Relaxed structures: Fe3Si

A uniaxial stress strained Fe3Si along [111]. Positive strain is tensile. The atoms and the rest of the lattice relaxed, so that the only stress is the imposed one.

Fe3Si (Fm-3m), -1.5% uniaxial strain along [111], spin-polarized, relaxed in PBEsol:
{"group": "R-3m", "cell": {"a": 3.922, "c": 9.432}, "sites": [["Fe", "3a", 0, 0, 0], ["Fe", "6c", 0, 0, 0.2503], ["Si", "3b", 0, 0, 0.5]]}

Fe3Si (Fm-3m), -1.5% uniaxial strain along [111], spin-polarized, relaxed in r2SCAN (doubtful):
{"group": "R-3m", "cell": {"a": 3.988, "c": 9.595}, "sites": [["Fe", "3a", 0, 0, 0], ["Fe", "6c", 0, 0, 0.2506], ["Si", "3b", 0, 0, 0.5]]}

Fe3Si (Fm-3m), -1.5% uniaxial strain along [111], spin-polarized, relaxed in HSE06 (doubtful):
{"group": "R-3m", "cell": {"a": 4.122, "c": 9.817}, "sites": [["Fe", "3a", 0, 0, 0], ["Fe", "6c", 0, 0, 0.2493], ["Si", "3b", 0, 0, 0.5]]}

Fe3Si (Fm-3m), -3% uniaxial strain along [111], spin-polarized, relaxed in PBEsol:
{"group": "R-3m", "cell": {"a": 3.934, "c": 9.288}, "sites": [["Fe", "3a", 0, 0, 0], ["Fe", "6c", 0, 0, 0.2505], ["Si", "3b", 0, 0, 0.5]]}

Fe3Si (Fm-3m), -3% uniaxial strain along [111], spin-polarized, relaxed in r2SCAN (doubtful):
{"group": "R-3m", "cell": {"a": 4.0, "c": 9.449}, "sites": [["Fe", "3a", 0, 0, 0], ["Fe", "6c", 0, 0, 0.2511], ["Si", "3b", 0, 0, 0.5]]}

Fe3Si (Fm-3m), -3% uniaxial strain along [111], spin-polarized, relaxed in HSE06 (doubtful):
{"group": "R-3m", "cell": {"a": 4.129, "c": 9.668}, "sites": [["Fe", "3a", 0, 0, 0], ["Fe", "6c", 0, 0, 0.2502], ["Si", "3b", 0, 0, 0.5]]}

Fe3Si (Fm-3m), -4.5% uniaxial strain along [111], spin-polarized, relaxed in PBEsol:
{"group": "R-3m", "cell": {"a": 3.946, "c": 9.145}, "sites": [["Fe", "3a", 0, 0, 0], ["Fe", "6c", 0, 0, 0.2507], ["Si", "3b", 0, 0, 0.5]]}

Fe3Si (Fm-3m), -4.5% uniaxial strain along [111], spin-polarized, relaxed in r2SCAN (doubtful):
{"group": "R-3m", "cell": {"a": 4.014, "c": 9.302}, "sites": [["Fe", "3a", 0, 0, 0], ["Fe", "6c", 0, 0, 0.2516], ["Si", "3b", 0, 0, 0.5]]}

Fe3Si (Fm-3m), -4.5% uniaxial strain along [111], spin-polarized, relaxed in HSE06 (doubtful):
{"group": "R-3m", "cell": {"a": 4.138, "c": 9.518}, "sites": [["Fe", "3a", 0, 0, 0], ["Fe", "6c", 0, 0, 0.2509], ["Si", "3b", 0, 0, 0.5]]}

Fe3Si (Fm-3m), -4.5% uniaxial strain along [111], other dimensions held, spin-polarized, relaxed in PBEsol:
{"group": "R-3m", "cell": {"a": 3.909, "c": 9.145}, "sites": [["Fe", "3a", 0, 0, 0], ["Fe", "6c", 0, 0, 0.2506], ["Si", "3b", 0, 0, 0.5]]}

Fe3Si (Fm-3m), -4.5% uniaxial strain along [111], other dimensions held, spin-polarized, relaxed in r2SCAN (doubtful):
{"group": "R-3m", "cell": {"a": 3.977, "c": 9.302}, "sites": [["Fe", "3a", 0, 0, 0], ["Fe", "6c", 0, 0, 0.2512], ["Si", "3b", 0, 0, 0.5]]}

Fe3Si (Fm-3m), -4.5% uniaxial strain along [111], other dimensions held, spin-polarized, relaxed in HSE06 (doubtful):
{"group": "R-3m", "cell": {"a": 4.069, "c": 9.518}, "sites": [["Fe", "3a", 0, 0, 0], ["Fe", "6c", 0, 0, 0.2502], ["Si", "3b", 0, 0, 0.5]]}
